Relaxed structures: CaMg3H4N4

In CaMg3H4N4, every N atom was replaced by P or As. Each began in the structure of CaMg3H4N4, and the atoms and the lattice relaxed within its symmetry.

CaMg3H4N4 (P2), relaxed in PBEsol (our DFT code):
{"group": "P2", "cell": {"a": 4.769, "b": 4.53, "c": 5.785, "beta": 92.87}, "sites": [["Ca", "1a", 0, 0.9693, 0], ["H", "2e", 0.0681, 0.4451, 0.2549], ["H", "2e", 0.442, 0.9357, 0.7373], ["Mg", "1b", 0, 0.0084, 0.5], ["Mg", "1c", 0.5, 0.492, 0], ["Mg", "1d", 0.5, 0.5061, 0.5], ["N", "2e", 0.23, 0.2885, 0.2581], ["N", "2e", 0.289, 0.7696, 0.733]]}

CaMg3H4N4 (P2), relaxed in PBEsol+D3(BJ) (VASP):
{"group": "P2", "cell": {"a": 4.856, "b": 4.275, "c": 5.75, "beta": 94.35}, "sites": [["Ca", "1a", 0, 0.9433, 0], ["H", "2e", 0.0616, 0.4502, 0.2512], ["H", "2e", 0.4462, 0.9439, 0.7386], ["Mg", "1b", 0, 0.0119, 0.5], ["Mg", "1c", 0.5, 0.4793, 0], ["Mg", "1d", 0.5, 0.5061, 0.5], ["N", "2e", 0.2254, 0.2905, 0.2544], ["N", "2e", 0.2922, 0.7719, 0.7324]]}

CaMg3H4N4 (P2), relaxed in TM (VASP):
{"group": "P2", "cell": {"a": 4.931, "b": 4.354, "c": 5.786, "beta": 94.79}, "sites": [["Ca", "1a", 0, 0.94, 0], ["H", "2e", 0.0663, 0.4489, 0.2486], ["H", "2e", 0.4432, 0.9409, 0.7389], ["Mg", "1b", 0, 0.0163, 0.5], ["Mg", "1c", 0.5, 0.4805, 0], ["Mg", "1d", 0.5, 0.5097, 0.5], ["N", "2e", 0.2271, 0.292, 0.2553], ["N", "2e", 0.2924, 0.7719, 0.7305]]}

CaMg3H4N4 (P2), relaxed in vdW-DF-cx (SIESTA):
{"group": "P2", "cell": {"a": 4.938, "b": 4.363, "c": 5.86, "beta": 94.11}, "sites": [["Ca", "1a", 0, 0.9488, 0], ["H", "2e", 0.0645, 0.4502, 0.2494], ["H", "2e", 0.4425, 0.9437, 0.7419], ["Mg", "1b", 0, 0.0113, 0.5], ["Mg", "1c", 0.5, 0.4799, 0], ["Mg", "1d", 0.5, 0.5076, 0.5], ["N", "2e", 0.2273, 0.2888, 0.2549], ["N", "2e", 0.2897, 0.7702, 0.7336]]}

CaMg3H4P4 (P2), relaxed in r2SCAN (VASP) (doubtful: it relaxed to a cell whose proportions differ from the given one's by over 8%):
{"group": "P2", "cell": {"a": 6.254, "b": 5.146, "c": 6.791, "beta": 96.08}, "sites": [["Ca", "1a", 0, 0.8906, 0], ["H", "2e", 0.0738, 0.4783, 0.2263], ["H", "2e", 0.4346, 0.9729, 0.7649], ["Mg", "1b", 0, 0.0229, 0.5], ["Mg", "1c", 0.5, 0.4668, 0], ["Mg", "1d", 0.5, 0.4997, 0.5], ["P", "2e", 0.2285, 0.273, 0.2473], ["P", "2e", 0.2881, 0.7627, 0.7277]]}

CaMg3H4As4 (P2), relaxed in PBEsol+D3(BJ) (VASP):
{"group": "P2", "cell": {"a": 6.796, "b": 4.291, "c": 7.015, "beta": 95.53}, "sites": [["As", "2e", 0.2159, 0.2505, 0.2481], ["As", "2e", 0.2984, 0.7621, 0.7375], ["Ca", "1a", 0, 0.7857, 0], ["H", "2e", 0.0844, 0.539, 0.2877], ["H", "2e", 0.4266, 0.0631, 0.7502], ["Mg", "1b", 0, 0.9741, 0.5], ["Mg", "1c", 0.5, 0.4106, 0], ["Mg", "1d", 0.5, 0.4538, 0.5]]}

CaMg3H4As4 (P2), relaxed in r2SCAN (VASP) (doubtful: it relaxed to a cell whose proportions differ from the given one's by over 8%):
{"group": "P2", "cell": {"a": 6.586, "b": 5.111, "c": 6.988, "beta": 96.39}, "sites": [["As", "2e", 0.2298, 0.2635, 0.2458], ["As", "2e", 0.287, 0.7589, 0.7274], ["Ca", "1a", 0, 0.8649, 0], ["H", "2e", 0.0766, 0.4913, 0.2291], ["H", "2e", 0.4278, 0.9936, 0.7686], ["Mg", "1b", 0, 0.0197, 0.5], ["Mg", "1c", 0.5, 0.4592, 0], ["Mg", "1d", 0.5, 0.4952, 0.5]]}

CaMg3H4As4 (P2), relaxed in TM (VASP):
{"group": "P2", "cell": {"a": 6.909, "b": 4.462, "c": 7.053, "beta": 96.16}, "sites": [["As", "2e", 0.2214, 0.2493, 0.2502], ["As", "2e", 0.2951, 0.7594, 0.7349], ["Ca", "1a", 0, 0.7874, 0], ["H", "2e", 0.0942, 0.5279, 0.2821], ["H", "2e", 0.4082, 0.0558, 0.7658], ["Mg", "1b", 0, 0.985, 0.5], ["Mg", "1c", 0.5, 0.4257, 0], ["Mg", "1d", 0.5, 0.4708, 0.5]]}

CaMg3H4As4 (P2), relaxed in vdW-DF-cx (SIESTA):
{"group": "P2", "cell": {"a": 6.908, "b": 4.555, "c": 7.143, "beta": 95.46}, "sites": [["As", "2e", 0.2207, 0.2514, 0.2458], ["As", "2e", 0.2928, 0.7574, 0.7342], ["Ca", "1a", 0, 0.8086, 0], ["H", "2e", 0.0873, 0.5274, 0.2718], ["H", "2e", 0.4167, 0.0457, 0.7577], ["Mg", "1b", 0, 0.9872, 0.5], ["Mg", "1c", 0.5, 0.4305, 0], ["Mg", "1d", 0.5, 0.4637, 0.5]]}
